Relaxed structures: BaMnRhP2

In BaMnRhP2, a fraction x of the P atoms was replaced by As. Every composition used one cell of 10 atoms with 4 of these sites, and the atoms and the lattice relaxed.

BaMnRhP2 (F222), relaxed in PBEsol (VASP):
{"group": "F222", "cell": {"a": 5.534, "b": 5.536, "c": 12.088}, "sites": [["Ba", "4a", 0, 0, 0], ["Mn", "4d", 0.25, 0.25, 0.75], ["P", "8g", 0, 0, 0.3448], ["Rh", "4c", 0.25, 0.25, 0.25]]}

BaMnRhAs2 (I-4m2), spin-polarized, relaxed in PBEsol (VASP):
{"group": "I-4m2", "cell": {"a": 3.963, "c": 12.975}, "sites": [["As", "4e", 0, 0, 0.3578], ["Ba", "2a", 0, 0, 0], ["Mn", "2d", 0, 0.5, 0.75], ["Rh", "2c", 0, 0.5, 0.25]]}
